Relaxed structures: InGa2BN4

In InGa2BN4, every N atom was replaced by P, As or Sb. Each began in the structure of InGa2BN4, and the atoms and the lattice relaxed within its symmetry.

InGa2BP4 (P3m1), relaxed in r2SCAN:
{"group": "P3m1", "cell": {"a": 3.763, "c": 12.638}, "sites": [["B", "1a", 0, 0, 0.999], ["Ga", "1a", 0, 0, 0.5102], ["Ga", "1b", "1/3", "2/3", 0.7628], ["In", "1b", "1/3", "2/3", 0.2442], ["P", "1a", 0, 0, 0.1546], ["P", "1a", 0, 0, 0.6961], ["P", "1b", "1/3", "2/3", 0.4435], ["P", "1b", "1/3", "2/3", 0.9496]]}
